Relaxed structures: Ge3C

In Ge3C, every Ge atom was replaced by Si or Sn. Each began in the structure of Ge3C, and the atoms and the lattice relaxed within its symmetry.

Ge3C (P21/m), unstable to distortion according to a learned potential, relaxed in PBE (GPAW):
{"group": "P2_1/m", "cell": {"a": 6.084, "b": 3.741, "c": 6.34, "beta": 90.65}, "sites": [["C", "2e", 0.0443, 0.25, 0.9464], ["Ge", "2e", 0.0484, 0.75, 0.3719], ["Ge", "2e", 0.3814, 0.25, 0.9446], ["Ge", "2e", 0.4471, 0.75, 0.3941]]}

Si3C (P21/m), unstable to distortion according to a learned potential, relaxed in r2SCAN (VASP):
{"group": "P2_1/m", "cell": {"a": 5.779, "b": 3.576, "c": 5.979, "beta": 90.85}, "sites": [["C", "2e", 0.0534, 0.25, 0.9369], ["Si", "2e", 0.0474, 0.75, 0.3767], ["Si", "2e", 0.3878, 0.25, 0.9403], ["Si", "2e", 0.4438, 0.75, 0.3988]]}

Si3C (P21/m), unstable to distortion according to a learned potential, relaxed in PBE (GPAW):
{"group": "P2_1/m", "cell": {"a": 5.809, "b": 3.58, "c": 5.995, "beta": 90.81}, "sites": [["C", "2e", 0.0505, 0.25, 0.9403], ["Si", "2e", 0.0466, 0.75, 0.3753], ["Si", "2e", 0.3847, 0.25, 0.9437], ["Si", "2e", 0.4442, 0.75, 0.3963]]}

Si3C (P21/m), held on the lattice of Ge3C, relaxed in r2SCAN (VASP):
{"group": "P2_1/m", "cell": {"a": 6.012, "b": 3.724, "c": 6.256, "beta": 90.65}, "sites": [["C", "2e", 0.0611, 0.25, 0.9261], ["Si", "2e", 0.0503, 0.75, 0.3788], ["Si", "2e", 0.3955, 0.25, 0.9316], ["Si", "2e", 0.4439, 0.75, 0.4038]]}

Si3C (P21/m), held on the lattice of Ge3C, relaxed in PBE (GPAW):
{"group": "P2_1/m", "cell": {"a": 6.084, "b": 3.741, "c": 6.34, "beta": 90.65}, "sites": [["C", "2e", 0.06, 0.25, 0.9272], ["Si", "2e", 0.0501, 0.75, 0.3775], ["Si", "2e", 0.3944, 0.25, 0.9318], ["Si", "2e", 0.4442, 0.75, 0.4024]]}
